Relaxed structures: MgRuSn4

In MgRuSn4, one Ru atom in 4 was replaced by Fe or Pt. All runs used one cell of 24 atoms, in which the atoms and the lattice relaxed.

MgRuSn4 (I4/mcm), relaxed in PBEsol (Quantum ESPRESSO):
{"group": "I4/mcm", "cell": {"a": 6.738, "c": 11.231}, "sites": [["Mg", "4c", 0, 0, 0], ["Ru", "4a", 0, 0, 0.25], ["Sn", "16l", 0.155, 0.345, 0.1399]]}

Fe substituting for Ru in MgRuSn4 (I4/mcm), 1 in 4, spin-polarized, relaxed in PBEsol (Quantum ESPRESSO):
{"group": "P422", "cell": {"a": 6.712, "c": 11.247}, "sites": [["Fe", "1a", 0, 0, 0], ["Mg", "2g", 0, 0, 0.2498], ["Mg", "2h", 0.5, 0.5, 0.2489], ["Ru", "1b", 0, 0, 0.5], ["Ru", "1c", 0.5, 0.5, 0], ["Ru", "1d", 0.5, 0.5, 0.5], ["Sn", "8p", 0.1535, 0.3404, 0.8907], ["Sn", "8p", 0.1554, 0.345, 0.6102]]}

Pt substituting for Ru in MgRuSn4 (I4/mcm), 1 in 4, relaxed in PBEsol (Quantum ESPRESSO):
{"group": "P422", "cell": {"a": 6.761, "c": 11.376}, "sites": [["Mg", "2g", 0, 0, 0.2509], ["Mg", "2h", 0.5, 0.5, 0.2553], ["Pt", "1a", 0, 0, 0], ["Ru", "1b", 0, 0, 0.5], ["Ru", "1c", 0.5, 0.5, 0], ["Ru", "1d", 0.5, 0.5, 0.5], ["Sn", "8p", 0.1551, 0.3454, 0.6082], ["Sn", "8p", 0.1596, 0.3487, 0.8874]]}

Pt substituting for Ru in MgRuSn4 (I4/mcm), 1 in 4, relaxed in PBE (VASP):
{"group": "P422", "cell": {"a": 6.87, "c": 11.543}, "sites": [["Mg", "2g", 0, 0, 0.2508], ["Mg", "2h", 0.5, 0.5, 0.2556], ["Pt", "1a", 0, 0, 0], ["Ru", "1b", 0, 0, 0.5], ["Ru", "1c", 0.5, 0.5, 0], ["Ru", "1d", 0.5, 0.5, 0.5], ["Sn", "8p", 0.1553, 0.3451, 0.6077], ["Sn", "8p", 0.16, 0.3486, 0.888]]}
